Computed properties of ScGa2AlO6 (Cm)

ScGa2AlO6 was built from Ga3AlO6 (Cm; itself made from Ga2O3 by substitution) by replacing 33.3% of the Ga by In in an ordered pattern, then replacing In by Sc.

Method
Structure relaxed by PBEsol in a DFT program. Also run on that structure: the hybrid HSE06. Relaxed separately: the machine-learned potential SevenNet-0.

Computing times, on virtual CPUs of a shared Intel Xeon (Granite Rapids) server
Method | k-points | One run
PBEsol | 8×8×4 | 91 s on 1 CPU
r2SCAN | 8×8×4 | 59 s on 1 CPU
HSE06 | 5×5×3 | 5.4 min on 1 CPU
SevenNet-0 | n/a | under 1 s on 1 CPU
One run is the wall time to compute the 10-atom cell from scratch, at fixed geometry with those k-points, plus any analysis of its bands, orbitals and charges, which differs between methods.

Structure
Monoclinic, Cm (No. 8), with a = 12.354 Å, b = 3.065 Å, c = 5.853 Å, β = 103.5°
O 2a (0.4991, 0, 0.259), 2a (0.5120, 0, 0.748), 2a (0.1673, 0, 0.547), 2a (0.8194, 0, 0.419), 2a (0.8335, 0, 0.903), 2a (0.1583, 0, 0.119)
Al 2a (0.6564, 0, 0.312)
Sc 2a (0.3430, 0, 0.683)
Ga 2a (0.0980, 0, 0.800), 2a (0.9129, 0, 0.210)

Sc has 6 O at 2.02 to 2.15 Å; Al has 6 O at 1.90 to 2.04 Å; Ga has 4 O at 1.84 to 1.87 Å.

Properties
Band gap (eV): PBEsol gives 3.24, HSE06 gives 5.13
Formation energy (eV/atom): PBEsol gives −2.618, SevenNet-0 gives −2.582
Volume per atom (Å³): PBEsol gives 10.78, SevenNet-0 gives 11.13
Bulk modulus (GPa): SevenNet-0 gives 155
Highest TO phonon at Γ (cm⁻¹): PBEsol gives 742, SevenNet-0 gives 718

In PBEsol the gap is nearly direct; the valence edge is mainly O p; the conduction edge is mainly Ga s and O s.

Stability
At 0 K, PBEsol finds no imaginary vibration at the zone centre.